Relaxed structures: SiC

The amount of Pd in SiC was varied, by putting it in place of one Si atom (site 7 of 7) in cells of 42 and 14 atoms. In each cell the atoms and the lattice relaxed.

Pd substituting for Si (site 7 of 7) in SiC (R3m), 4.76% Pd, relaxed in r2SCAN:
42
Lattice="4.6361 -2.6767 0.0005 4.6361 2.6765 0.0002 -1.544 0.8914 17.7239" pbc="T T T"
Si 0 0 0.011
Si 3.092 0 0.01
Si 6.182 -0.001 0.011
C 1.546 -0.893 0.634
C 4.636 -0.892 0.636
C 3.091 1.784 0.635
Si 1.546 -0.892 2.523
Si 4.636 -0.892 2.524
Si 3.09 1.784 2.524
C 3.092 -1.785 3.146
C 1.544 0.891 3.146
C 4.636 0.894 3.146
Si 3.094 -1.786 5.042
Si 1.542 0.89 5.041
Si 4.636 0.896 5.042
C 1.553 -0.896 5.668
C 4.636 -0.884 5.668
C 3.083 1.78 5.667
Si 1.558 -0.9 7.566
Si 4.636 -0.877 7.566
Si 3.078 1.777 7.566
C -0.001 0 8.048
C 3.091 0 8.209
C 6.181 0 8.209
Pd 0 0 10.128
Si 3.092 0 10.102
Si 6.182 -0.001 10.102
C 2.957 -1.707 10.822
C 4.637 0.737 10.823
C 1.681 0.969 10.823
Si 3.087 -1.783 12.692
Si 1.552 0.894 12.692
Si 4.638 0.885 12.693
C 1.54 -0.889 13.32
C 4.638 -0.902 13.321
C 3.1 1.788 13.321
Si 1.544 -0.892 15.216
Si 4.638 -0.897 15.216
Si 3.095 1.785 15.216
C 3.091 -1.784 15.846
C 1.549 0.892 15.845
C 4.638 0.889 15.846

Pd substituting for Si (site 7 of 7) in SiC (R3m), 4.76% Pd, relaxed in PBEsol:
42
Lattice="4.6336 -2.6752 0.0005 4.6336 2.6752 0.0003 -1.543 0.8908 17.718" pbc="T T T"
Si 0 0 0.012
Si 3.09 0 0.011
Si 6.179 -0.001 0.011
C 1.545 -0.892 0.634
C 4.634 -0.892 0.636
C 3.089 1.783 0.636
Si 1.545 -0.892 2.524
Si 4.634 -0.891 2.525
Si 3.089 1.783 2.525
C 3.09 -1.784 3.147
C 1.543 0.891 3.146
C 4.634 0.893 3.147
Si 3.092 -1.785 5.042
Si 1.541 0.89 5.042
Si 4.634 0.896 5.042
C 1.551 -0.896 5.668
C 4.634 -0.884 5.667
C 3.082 1.779 5.667
Si 1.557 -0.899 7.566
Si 4.634 -0.877 7.565
Si 3.076 1.776 7.565
C -0.001 0 8.058
C 3.089 0 8.204
C 6.178 0 8.205
Pd 0.001 0 10.12
Si 3.09 0 10.094
Si 6.179 -0.001 10.094
C 2.968 -1.714 10.814
C 4.635 0.751 10.814
C 1.667 0.961 10.814
Si 3.088 -1.783 12.687
Si 1.549 0.893 12.687
Si 4.635 0.887 12.687
C 1.54 -0.889 13.315
C 4.635 -0.901 13.315
C 3.098 1.786 13.315
Si 1.544 -0.891 15.211
Si 4.636 -0.896 15.211
Si 3.094 1.784 15.21
C 3.089 -1.784 15.841
C 1.549 0.892 15.84
C 4.636 0.888 15.84

Pd substituting for Si (site 7 of 7) in SiC (R3m), 4.76% Pd, relaxed in r2SCAN+rVV10:
42
Lattice="4.631 -2.6737 0.0005 4.6309 2.6735 0.0003 -1.5421 0.8903 17.7048" pbc="T T T"
Si 0 0 0.011
Si 3.088 0 0.01
Si 6.175 -0.001 0.011
C 1.544 -0.892 0.633
C 4.631 -0.891 0.635
C 3.087 1.782 0.635
Si 1.544 -0.891 2.521
Si 4.631 -0.891 2.522
Si 3.087 1.782 2.522
C 3.088 -1.783 3.143
C 1.542 0.89 3.143
C 4.631 0.893 3.143
Si 3.09 -1.784 5.037
Si 1.54 0.889 5.036
Si 4.631 0.895 5.037
C 1.551 -0.895 5.663
C 4.631 -0.883 5.662
C 3.08 1.778 5.662
Si 1.556 -0.899 7.559
Si 4.631 -0.876 7.559
Si 3.074 1.775 7.558
C -0.001 0 8.042
C 3.087 0 8.2
C 6.174 0 8.2
Pd 0 0 10.117
Si 3.089 0 10.09
Si 6.175 -0.001 10.091
C 2.955 -1.706 10.809
C 4.632 0.737 10.81
C 1.678 0.967 10.81
Si 3.085 -1.781 12.678
Si 1.55 0.893 12.678
Si 4.633 0.884 12.678
C 1.538 -0.888 13.305
C 4.633 -0.901 13.306
C 3.097 1.786 13.306
Si 1.543 -0.891 15.199
Si 4.633 -0.896 15.2
Si 3.092 1.783 15.199
C 3.087 -1.782 15.829
C 1.548 0.891 15.828
C 4.633 0.888 15.828

Pd substituting for Si (site 7 of 7) in SiC (R3m), 4.76% Pd, relaxed in HSE06:
42
Lattice="4.6402 -2.679 0.0389 4.6237 2.6505 0.0194 -1.4353 0.8286 17.7075" pbc="T T T"
Si 0.01 -0.006 0.016
Si 3.099 -0.015 0.03
Si 6.187 -0.026 0.049
C 1.552 -0.896 0.646
C 3.085 1.764 0.649
C 4.638 -0.904 0.669
Si 1.538 -0.888 2.531
Si 3.071 1.773 2.536
Si 4.624 -0.896 2.555
C 1.522 0.889 3.147
C 3.076 -1.776 3.171
C 4.615 0.888 3.166
Si 1.511 0.895 5.038
Si 3.071 -1.773 5.064
Si 4.604 0.894 5.057
C 1.526 -0.881 5.69
C 4.612 -0.873 5.683
C 3.045 1.772 5.663
Si 1.526 -0.881 7.593
Si 4.6 -0.869 7.571
Si 3.036 1.781 7.552
C -0.072 0.042 8.028
C 3.075 0.014 8.23
C 6.149 -0.019 8.249
Pd 0.124 -0.071 10.074
Si 6.265 -0.096 10.142
Si 3.199 -0.048 10.123
C 3.105 -1.793 10.783
C 4.776 0.691 10.895
C 1.773 0.848 10.876
Si 3.252 -1.878 12.703
Si 1.703 0.796 12.725
Si 4.786 0.778 12.744
C 1.707 -0.985 13.335
C 3.246 1.687 13.343
C 4.785 -1.004 13.362
Si 1.692 -0.977 15.231
Si 3.227 1.692 15.232
Si 4.772 -0.99 15.252
C 1.679 0.806 15.849
C 3.227 -1.863 15.88
C 4.765 0.794 15.869

Pd substituting for Si (site 7 of 7) in SiC (R3m), 14.3% Pd, relaxed in r2SCAN:
14
Lattice="-3.0755 0 0 1.5377 -2.6634 0 1.5377 0.8878 18.2068" pbc="T T T"
Si 0 0 0.041
C -1.538 -0.888 0.658
Si -1.538 -0.888 2.558
C 0 -1.776 3.169
Si 0 -1.776 5.078
C -1.538 -0.888 5.688
Si -1.538 -0.888 7.615
C 0 0 8.145
Pd 0 0 10.352
C 0 -1.776 11.351
Si 0 -1.776 13.216
C 1.538 -0.888 13.821
Si 1.538 -0.888 15.727
C 0 -1.776 16.349

Pd substituting for Si (site 7 of 7) in SiC (R3m), 14.3% Pd, relaxed in PBEsol:
14
Lattice="-3.077 0 0 1.5385 -2.6648 0 1.5385 0.8883 18.1325" pbc="T T T"
Si 0 0 0.038
C -1.539 -0.888 0.655
Si -1.539 -0.888 2.554
C 0 -1.777 3.166
Si 0 -1.777 5.073
C -1.539 -0.888 5.682
Si -1.539 -0.888 7.608
C 0 0 8.141
Pd 0 0 10.313
C 0 -1.777 11.268
Si 0 -1.777 13.14
C 1.539 -0.888 13.745
Si 1.539 -0.888 15.649
C 0 -1.777 16.272

Pd substituting for Si (site 7 of 7) in SiC (R3m), 14.3% Pd, relaxed in r2SCAN+rVV10:
14
Lattice="-3.0714 0 0 1.5357 -2.6599 0 1.5357 0.8866 18.1824" pbc="T T T"
Si 0 0 0.041
C -1.536 -0.887 0.657
Si -1.536 -0.887 2.555
C 0 -1.773 3.165
Si 0 -1.773 5.072
C -1.536 -0.887 5.682
Si -1.536 -0.887 7.607
C 0 0 8.137
Pd 0 0 10.336
C 0 -1.773 11.334
Si 0 -1.773 13.197
C 1.536 -0.887 13.801
Si 1.536 -0.887 15.704
C 0 -1.773 16.326

Pd substituting for Si (site 7 of 7) in SiC (R3m), 14.3% Pd, relaxed in HSE06:
14
Lattice="-3.0671 0 0 1.5335 -2.6562 0 1.5335 0.8854 18.1763" pbc="T T T"
Si 0 0 0.041
C -1.534 -0.885 0.658
Si -1.534 -0.885 2.554
C 0 -1.771 3.165
Si 0 -1.771 5.068
C -1.534 -0.885 5.681
Si -1.534 -0.885 7.599
C 0 0 8.135
Pd 0 0 10.327
C 0 -1.771 11.33
Si 0 -1.771 13.195
C 1.534 -0.885 13.799
Si 1.534 -0.885 15.7
C 0 -1.771 16.323
